Crystal record: Ca2MoCrO6 (P4/mmm)

The starting structure is that of Sr2TiRuO6 (P4/mmm), with Ti replaced by Cr, Ru replaced by Mo, and Sr replaced by Ca.

Method
VASP relaxed the atoms and the lattice in PBE+U, with PBE PAW potentials (O, Ca_pv, Cr_pv, Mo_pv), a 520 eV cutoff, Gaussian smearing of 0.05 eV, U = 3.7 eV on Cr d, U = 4.38 eV on Mo d and 4×4×3 k-points along the computed cell's own vectors. r2SCAN was run once at that geometry, with no U, from the same starting spins. Its potential for Cr has the 3p shell in the core. The spins are collinear and spin–orbit coupling is left out, so no moment has an orbital part. An atom's moment is the part within a sphere round it, so the atoms' moments needn't add up to the cell's. In a test, such moments on V to Ni lay typically 0.2 to 0.4 μB from measured ordered moments. In a test, a search of spin orders like the one below ended with antiparallel spins for three in four known antiferromagnets, and with parallel ones for seven in eight ferromagnets.

Computing times, on virtual CPUs of a shared Intel Xeon server
Method | k-points | Work | Runs | Total CPU time
PBE+U (VASP) | 4×4×3 | 1 cell of 20 atoms, relaxed | 10 | 3.2 h
r2SCAN (VASP) | 4×4×3 | 1 cell of 20 atoms, fixed geometry | 1 | 21 min
A total includes any relaxation, mostly from another method's geometry, and further runs for band edges, spin states, other properties or references, whose cells and meshes can differ.

A machine-learned potential finds that the relaxed structure, once disturbed, distorts and gains about 76 meV per atom or more. The PBE+U formation energy is against the pure elements, each relaxed by the same method but with no U on Cr or Mo. It includes the fitted corrections of Wang et al. (2021) that the Materials Project uses: −0.687 eV for each O, −1.999 eV for each Cr and −3.202 eV for each Mo. In a test on known compounds, such values lay typically 0.05 eV per atom from measured enthalpies, and over 0.18 in one case of ten. It doesn't show whether the crystal is stable against other compounds.

Results
Property | Method and value
Net spin moment of the 20-atom cell | PBE+U gives 0.00 μB, r2SCAN gives 0.00 μB
Formation energy | PBE+U gives −2.657 eV/atom
Volume | PBE+U gives 12.11 Å³ per atom

In PBE+U the state given has antiparallel spins that cancel, and a gap at the computed k-points. Its spins started with sizes of 4 μB on Cr and 1 μB on Mo. The cell was doubled to hold this order. The crystal was first relaxed from a start with parallel spins, and two other patterns of signs were then tried at that geometry. The lower lay 103 meV per atom of Cr or Mo below the first state, so it was relaxed in its turn and is the one given. The first had parallel spins, with a net moment of 8.00 μB for this cell. An order that wasn't tried may lie lower. The relaxation kept the symmetry of the atoms and their starting spins. Any distortions of under 0.02 Å were then averaged out. r2SCAN reached another spin state than PBE+U did.

Structure
The crystal is tetragonal (P4/mmm). Its 20-atom cell in extended XYZ format, in Å:
20
Lattice="-3.9601 -3.9601 0 -3.9601 3.9601 0 0 0 -7.721" pbc="T T T"
O 0 0 -1.888
O 0 0 -5.833
O -5.94 0 -3.86
O -5.94 0 0
O -3.96 -1.98 -3.86
O -3.96 -1.98 0
O -3.96 0 -1.888
O -3.96 0 -5.833
O -1.98 0 -3.86
O -1.98 0 0
O -3.96 1.98 -3.86
O -3.96 1.98 0
Ca -1.98 -1.98 -2.177
Ca -1.98 -1.98 -5.543
Ca -1.98 1.98 -2.177
Ca -1.98 1.98 -5.543
Cr 0 0 -3.86
Cr -3.96 0 -3.86
Mo 0 0 0
Mo -3.96 0 0

Spin moments in μB, in the same order of atoms:
PBE+U: 0.00 0.00 0.00 0.00 0.00 0.00 0.00 0.00 0.00 0.00 0.00 0.00 0.00 0.00 0.00 0.00 2.83 −2.83 −0.84 0.84
r2SCAN: −0.01 −0.01 0.00 0.00 0.00 0.00 0.01 0.01 0.00 0.00 0.00 0.00 0.00 0.00 0.00 0.00 2.69 −2.69 −0.31 0.31